Relaxed structures: Rh2ZnGe

One point defect at a time was put into Rh2ZnGe: Ge-on-Zn antisite; Ge vacancy. The perfect cell has 32 atoms. Its lattice was held, and the atoms relaxed.

Rh2ZnGe (Fm-3m), relaxed in r2SCAN:
{"group": "Fm-3m", "cell": {"a": 5.996}, "sites": [["Ge", "4b", 0, 0, 0.5], ["Rh", "8c", 0.25, 0.25, 0.25], ["Zn", "4a", 0, 0, 0]]}

Rh2ZnGe (Fm-3m), relaxed in PBEsol:
{"group": "Fm-3m", "cell": {"a": 5.974}, "sites": [["Ge", "4b", 0, 0, 0.5], ["Rh", "8c", 0.25, 0.25, 0.25], ["Zn", "4a", 0, 0, 0]]}

Rh2ZnGe (Fm-3m), relaxed in r2SCAN+SOC:
{"group": "Fm-3m", "cell": {"a": 5.996}, "sites": [["Ge", "4b", 0, 0, 0.5], ["Rh", "8c", 0.25, 0.25, 0.25], ["Zn", "4a", 0, 0, 0]]}

A neutral Ge-on-Zn antisite in Rh2ZnGe (Fm-3m), 32-atom cell, relaxed in r2SCAN:
{"group": "Fm-3m", "cell": {"a": 11.991}, "sites": [["Ge", "4a", 0, 0, 0], ["Ge", "8c", 0.25, 0.25, 0.25], ["Ge", "24e", 0, 0, 0.2545], ["Rh", "32f", 0.1236, 0.1236, 0.1236], ["Rh", "32f", 0.1258, 0.1258, 0.3742], ["Zn", "4b", 0, 0, 0.5], ["Zn", "24d", 0, 0.25, 0.25]]}

A neutral Ge-on-Zn antisite in Rh2ZnGe (Fm-3m), 32-atom cell, relaxed in PBEsol:
{"group": "Fm-3m", "cell": {"a": 11.949}, "sites": [["Ge", "4a", 0, 0, 0], ["Ge", "8c", 0.25, 0.25, 0.25], ["Ge", "24e", 0, 0, 0.254], ["Rh", "32f", 0.1239, 0.1239, 0.1239], ["Rh", "32f", 0.1258, 0.1258, 0.3742], ["Zn", "4b", 0, 0, 0.5], ["Zn", "24d", 0, 0.25, 0.25]]}

A neutral Ge-on-Zn antisite in Rh2ZnGe (Fm-3m), 32-atom cell, relaxed in r2SCAN+SOC:
{"group": "Fm-3m", "cell": {"a": 11.992}, "sites": [["Ge", "4a", 0, 0, 0], ["Ge", "8c", 0.25, 0.25, 0.25], ["Ge", "24e", 0, 0, 0.2545], ["Rh", "32f", 0.1236, 0.1236, 0.1236], ["Rh", "32f", 0.1258, 0.1258, 0.3742], ["Zn", "4b", 0, 0, 0.5], ["Zn", "24d", 0, 0.25, 0.25]]}

A neutral Ge vacancy in Rh2ZnGe (Fm-3m), 32-atom cell, relaxed in r2SCAN:
{"group": "Fm-3m", "cell": {"a": 11.991}, "sites": [["Ge", "4a", 0, 0, 0], ["Ge", "24d", 0, 0.25, 0.25], ["Rh", "32f", 0.1231, 0.1231, 0.1231], ["Rh", "32f", 0.1288, 0.1288, 0.3712], ["Zn", "8c", 0.25, 0.25, 0.25], ["Zn", "24e", 0, 0, 0.2601]]}

A neutral Ge vacancy in Rh2ZnGe (Fm-3m), 32-atom cell, relaxed in PBEsol:
{"group": "Fm-3m", "cell": {"a": 11.949}, "sites": [["Ge", "4a", 0, 0, 0], ["Ge", "24d", 0, 0.25, 0.25], ["Rh", "32f", 0.1232, 0.1232, 0.1232], ["Rh", "32f", 0.1286, 0.1286, 0.3714], ["Zn", "8c", 0.25, 0.25, 0.25], ["Zn", "24e", 0, 0, 0.2595]]}

A neutral Ge vacancy in Rh2ZnGe (Fm-3m), 32-atom cell, relaxed in r2SCAN+SOC:
{"group": "Fm-3m", "cell": {"a": 11.992}, "sites": [["Ge", "4a", 0, 0, 0], ["Ge", "24d", 0, 0.25, 0.25], ["Rh", "32f", 0.1231, 0.1231, 0.1231], ["Rh", "32f", 0.1287, 0.1287, 0.3713], ["Zn", "8c", 0.25, 0.25, 0.25], ["Zn", "24e", 0, 0, 0.2601]]}
